Crystal record: PtTiNb2S8 (P3m1)

The starting structure is that of PtS2 (P-3m1), with 1/2 of the Pt replaced by Nb and 1/4 of the Pt replaced by Ti in one ordered arrangement.

The geometry is from r2SCAN+D3(BJ) (VASP, 450 eV cutoff) under symmetry constraints. Single-point runs followed with the hybrid HSE06+D3(BJ) (VASP).

Computing times, on virtual CPUs of a shared Intel Xeon server
Method | k-points | One run
r2SCAN+D3(BJ) (VASP) | 11×11×2 | not given
r2SCAN+D3(BJ) (GPAW) | 11×11×2 | 4.2 min on 8 CPUs
r2SCAN-L (VASP) | 11×11×2 | not given
HSE06+D3(BJ) (VASP) | 10×10×2 | not given
One run is the wall time to compute the 12-atom cell from scratch, at fixed geometry with those k-points, plus any analysis of its bands, orbitals and charges, which differs between methods. HSE06+D3(BJ) (VASP) takes its exact exchange from every second k-point along each axis.

The formation energy's elemental references include the S8 molecule. HSE06+D3(BJ) tends to make a metal's bands too wide and its moments too large, so a GGA is often nearer to measurement. The density of states is a broadened average over interpolated bands, and can be 20% or more from the value at the Fermi level itself. A review of the runs doubts the density of states, as the average over energy may be far from the value at the Fermi level itself, and can even change the other way.

Formation energy (eV/atom): r2SCAN+D3(BJ) gives −1.134
Volume per atom (Å³): r2SCAN+D3(BJ) gives 19.24
Density of states within 0.4 eV of E_F (states/eV per atom): r2SCAN+D3(BJ) gives 0.36, HSE06+D3(BJ) gives 0.28

It has no band gap in r2SCAN+D3(BJ), and the states at the Fermi level are mainly Nb d. It has none in HSE06+D3(BJ) either. The tight-binding model GFN1-xTB disagrees on the density of states within 0.4 eV of E_F, giving 0.99 states/eV per atom.

The crystal is trigonal (P3m1). Its primitive cell in POSCAR format:
PtTiNb2S8
1.0
3.4237 0 0
-1.7118 2.965 0
0 0 22.7461
S Ti Nb Pt
8 1 2 1
Direct
0.6667 0.3333 0.1949
0.3333 0.6667 0.0709
0.6667 0.3333 0.4339
0.3333 0.6667 0.3088
0.6667 0.3333 0.6819
0.3333 0.6667 0.5569
0.6667 0.3333 0.9389
0.3333 0.6667 0.8138
0 0 0.4954
0 0 0.005
0 0 0.7478
0 0 0.2519